Computed properties of WPtNi4Si6 (P4mm)

WPtNi4Si6 was derived from CoPtNi4Si6 (Pmm2; itself made from NiSi by substitution) by replacing Co by W.

Method
The DFT code relaxed the cell in PBEsol, with the DFT code's soft PAW datasets, plane waves to 420 eV, Gaussian smearing of 0.1 eV. That geometry also served for the hybrid HSE06. A copy was also relaxed with the machine-learned potential SevenNet-l3i5 and r2SCAN.

Computing times, on virtual CPUs of a shared AMD EPYC server
Method | k-points | One run
PBEsol | 10×10×2 | 1.7 min on 1 CPU
r2SCAN | 10×10×2 | 57 s on 1 CPU
HSE06 | 10×10×2 | 2.4 min on 6 CPUs
HSEsol | 10×10×2 | 80 s on 6 CPUs
SevenNet-l3i5 | n/a | under 1 s on 1 CPU
One run is the wall time to compute the 12-atom cell from scratch, at fixed geometry with those k-points, plus any analysis of its bands, orbitals and charges, which differs between methods.

The properties listed below are for a state with no moment on Ni. HSE06 tends to make a metal's bands too wide and its moments too large, so a GGA is often nearer to measurement. The density of states is a broadened average over interpolated bands, and can be 20% or more from the value at the Fermi level itself.

Structure
The crystal is tetragonal (P4mm). Its primitive cell in extended XYZ format, in Å:
12
Lattice="3.1783 0 0 0 3.1783 0 0 0 14.6934" pbc="T T T"
Si 0 0 0.848
Si 1.589 1.589 4.022
Si 0 0 5.465
Si 1.589 1.589 9.074
Si 0 0 10.596
Si 1.589 1.589 14.083
W 0 0 8.015
Ni 0 0 3.138
Ni 1.589 1.589 1.715
Ni 1.589 1.589 6.319
Ni 0 0 13.261
Pt 1.589 1.589 11.625

Properties
Property | PBEsol | HSE06 | SevenNet-l3i5 | r2SCAN
Formation energy (eV/atom) | −0.474 | n/a | −0.388 | −0.352
Volume per atom (Å³) | 12.37 | n/a | 12.75 | 12.45
Density of states within 0.4 eV of E_F (states/eV per atom) | 0.33 | 0.22 | n/a | 0.30

It has no band gap in PBEsol, and the states at the Fermi level are mainly W d and Ni d. It has none in HSE06 or HSEsol either.